Relaxed structures: HfGe4SiN8

One point defect at a time was put into HfGe4SiN8: Ge vacancy (6-fold site); Ge vacancy (4-fold site). The perfect cell has 28 atoms. Its lattice was held, and the atoms relaxed.

HfGe4SiN8 (R3m), relaxed in PBEsol:
{"group": "R3m", "cell": {"a": 5.899, "c": 14.37}, "sites": [["Ge", "3a", 0, 0, 0.2548], ["Ge", "9b", 0.1684, 0.3369, 0.7069], ["Hf", "3a", 0, 0, 0.8682], ["N", "3a", 0, 0, 0.1166], ["N", "3a", 0, 0, 0.6317], ["N", "9b", 0.0073, 0.5037, 0.1223], ["N", "9b", 0.0122, 0.5061, 0.6318], ["Si", "3a", 0, 0, 0.4958]]}

A neutral Ge vacancy (6-fold site) in HfGe4SiN8 (R3m), 28-atom cell, spin-polarized, relaxed in PBEsol:
27
Lattice="2.9496 -5.1088 0 2.9496 5.1088 0 0 3.4059 9.5799" pbc="T T T"
N 1.513 0.901 0.419
N 4.386 0.901 0.419
N 2.95 3.6 0.554
N 2.95 -1.4 0.672
Ge 2.95 1.819 1.121
Hf 2.95 5.485 1.69
Si 2.95 -1.521 2.495
N 1.421 -0.762 3.047
N 4.479 -0.762 3.047
N 2.95 -3.209 3.064
N 2.95 1.719 3.089
Ge 1.493 0.822 4.215
Ge 4.406 0.822 4.215
Ge 2.95 3.389 4.179
N 2.95 -0.074 5.287
N 1.589 2.427 5.309
N 4.31 2.427 5.309
N 2.95 5.063 5.336
Ge 2.95 -1.876 5.864
Hf 2.95 1.373 6.796
Si 2.95 4.986 7.238
N 2.95 -1.982 7.779
N 2.95 3.282 7.786
N 1.361 0.743 7.895
N 4.538 0.743 7.895
Ge 1.478 2.581 9.001
Ge 4.421 2.581 9.001

A neutral Ge vacancy (4-fold site) in HfGe4SiN8 (R3m), 28-atom cell, spin-polarized, relaxed in PBEsol:
27
Lattice="2.9496 -5.1088 0 2.9496 5.1088 0 0 3.4059 9.5799" pbc="T T T"
N 2.95 -1.703 0.507
N 1.436 0.829 0.55
N 4.463 0.829 0.55
N 2.95 3.45 0.55
Ge 2.95 1.703 1.14
Hf 2.95 5.109 1.853
Si 2.95 -1.703 2.469
N 2.95 -3.37 3.038
N 1.506 -0.869 3.038
N 4.393 -0.869 3.038
N 2.95 1.703 3.007
Ge 1.497 0.865 4.168
Ge 4.402 0.865 4.168
Ge 2.95 3.38 4.168
N 2.95 0.218 5.23
N 1.664 2.445 5.23
N 4.235 2.445 5.23
N 2.95 5.109 5.27
Hf 2.95 1.703 6.731
Si 2.95 5.109 7.182
N 1.431 0.826 7.848
N 4.468 0.826 7.848
N 2.95 3.457 7.848
N 2.95 -1.703 8.109
Ge 2.95 -0.021 9.011
Ge 1.457 2.565 9.011
Ge 4.442 2.565 9.011
